Relaxed structures: Pd8CuIn2

Films of Pd8CuIn2 with (100) faces were cut to different thicknesses. Each has the bulk's composition, and bare surfaces. Indices refer to the conventional cell of the ordered crystal (C2/m). The in-plane lattice was held at the bulk's, and all atoms relaxed.

Pd8CuIn2 (C2/m), relaxed in PBEsol:
{"group": "C2/m", "cell": {"a": 13.884, "b": 4.046, "c": 6.209, "beta": 106.98}, "sites": [["Cu", "2a", 0, 0, 0], ["In", "4i", 0.221, 0.5, 0.6569], ["Pd", "4i", 0.0386, 0.5, 0.7299], ["Pd", "4i", 0.092, 0, 0.4471], ["Pd", "4i", 0.139, 0.5, 0.1832], ["Pd", "4i", 0.1725, 0, 0.9092]]}

The (100) surface of Pd8CuIn2 (C2/m), 6.7 Å film, relaxed in r2SCAN:
11
Lattice="4.0974 0 0 0 6.2459 0 0 0 18.8796" pbc="T T F"
In 0 5.14 6.631
Pd 2.049 0.697 7.19
Pd 0 2.538 7.536
Pd 2.049 4.353 8.203
Pd 0 0.206 8.956
Cu 2.049 2.024 9.44
Pd 0 3.842 9.923
Pd 2.049 5.941 10.677
Pd 0 1.51 11.344
Pd 2.049 3.351 11.69
In 0 5.154 12.249

The (100) surface of Pd8CuIn2 (C2/m), 6.7 Å film, relaxed in PBEsol:
11
Lattice="4.0456 0 0 0 6.2085 0 0 0 18.8796" pbc="T T F"
In 0 5.108 6.612
Pd 2.023 0.703 7.206
Pd 0 2.525 7.571
Pd 2.023 4.339 8.218
Pd 0 0.192 8.947
Cu 2.023 2.012 9.44
Pd 0 3.832 9.933
Pd 2.023 5.894 10.662
Pd 0 1.499 11.308
Pd 2.023 3.321 11.674
In 0 5.124 12.268

The (100) surface of Pd8CuIn2 (C2/m), 13.3 Å film, relaxed in r2SCAN:
22
Lattice="4.0974 0 0 0 6.2459 0 0 0 25.5348" pbc="T T F"
In 0 5.112 6.616
Pd 2.049 0.684 7.159
Pd 0 2.53 7.559
Pd 2.049 4.367 8.214
Pd 0 0.181 8.94
Cu 2.049 2.004 9.408
Pd 0 3.823 9.939
Pd 2.049 5.858 10.677
Pd 0 1.419 11.335
Pd 2.049 3.269 11.712
In 0 5.04 12.349
In 2.049 1.032 13.186
Pd 0 2.803 13.823
Pd 2.049 4.654 14.2
Pd 0 0.214 14.858
Pd 2.049 2.249 15.596
Cu 0 4.068 16.127
Pd 2.049 5.891 16.595
Pd 0 1.705 17.321
Pd 2.049 3.543 17.976
Pd 0 5.388 18.376
In 2.049 0.96 18.919

The (100) surface of Pd8CuIn2 (C2/m), 13.3 Å film, relaxed in PBEsol:
22
Lattice="4.0456 0 0 0 6.2085 0 0 0 25.5348" pbc="T T F"
In 0 5.093 6.611
Pd 2.023 0.703 7.195
Pd 0 2.526 7.6
Pd 2.023 4.356 8.235
Pd 0 0.177 8.943
Cu 2.023 2.005 9.434
Pd 0 3.818 9.957
Pd 2.023 5.82 10.667
Pd 0 1.423 11.314
Pd 2.023 3.261 11.729
In 0 5.023 12.365
In 2.023 1.013 13.17
Pd 0 2.775 13.806
Pd 2.023 4.613 14.221
Pd 0 0.216 14.868
Pd 2.023 2.218 15.578
Cu 0 4.031 16.101
Pd 2.023 5.859 16.591
Pd 0 1.68 17.3
Pd 2.023 3.51 17.935
Pd 0 5.333 18.34
In 2.023 0.943 18.924

The (100) surface of Pd8CuIn2 (C2/m), 20.0 Å film, relaxed in r2SCAN:
33
Lattice="4.0974 0 0 0 6.2459 0 0 0 32.19" pbc="T T F"
In 0 5.097 6.613
Pd 2.049 0.664 7.145
Pd 0 2.511 7.554
Pd 2.049 4.353 8.206
Pd 0 0.166 8.936
Cu 2.049 1.987 9.396
Pd 0 3.807 9.928
Pd 2.049 5.837 10.67
Pd 0 1.402 11.327
Pd 2.049 3.252 11.705
In 0 5.02 12.344
In 2.049 1.004 13.165
Pd 0 2.779 13.805
Pd 2.049 4.631 14.213
Pd 0 0.205 14.854
Pd 2.049 2.213 15.585
Cu 0 4.048 16.095
Pd 2.049 5.883 16.605
Pd 0 1.645 17.336
Pd 2.049 3.466 17.977
Pd 0 5.317 18.385
In 2.049 0.846 19.025
In 0 3.077 19.846
Pd 2.049 4.845 20.485
Pd 0 0.449 20.863
Pd 2.049 2.26 21.52
Pd 0 4.289 22.262
Cu 2.049 6.11 22.794
Pd 0 1.685 23.254
Pd 2.049 3.743 23.984
Pd 0 5.585 24.636
Pd 2.049 1.186 25.046
In 0 2.999 25.577

The (100) surface of Pd8CuIn2 (C2/m), 20.0 Å film, relaxed in PBEsol:
33
Lattice="4.0456 0 0 0 6.2085 0 0 0 32.19" pbc="T T F"
In 0 5.086 6.617
Pd 2.023 0.692 7.195
Pd 0 2.515 7.605
Pd 2.023 4.347 8.238
Pd 0 0.169 8.95
Cu 2.023 1.994 9.436
Pd 0 3.81 9.957
Pd 2.023 5.806 10.671
Pd 0 1.415 11.318
Pd 2.023 3.252 11.732
In 0 5.013 12.372
In 2.023 0.996 13.163
Pd 0 2.763 13.803
Pd 2.023 4.601 14.242
Pd 0 0.217 14.874
Pd 2.023 2.193 15.579
Cu 0 4.024 16.095
Pd 2.023 5.855 16.611
Pd 0 1.622 17.316
Pd 2.023 3.447 17.948
Pd 0 5.285 18.387
In 2.023 0.843 19.027
In 0 3.035 19.818
Pd 2.023 4.796 20.458
Pd 0 0.424 20.872
Pd 2.023 2.242 21.519
Pd 0 4.238 22.233
Cu 2.023 6.054 22.754
Pd 0 1.671 23.24
Pd 2.023 3.701 23.952
Pd 0 5.533 24.585
Pd 2.023 1.148 24.995
In 0 2.962 25.573
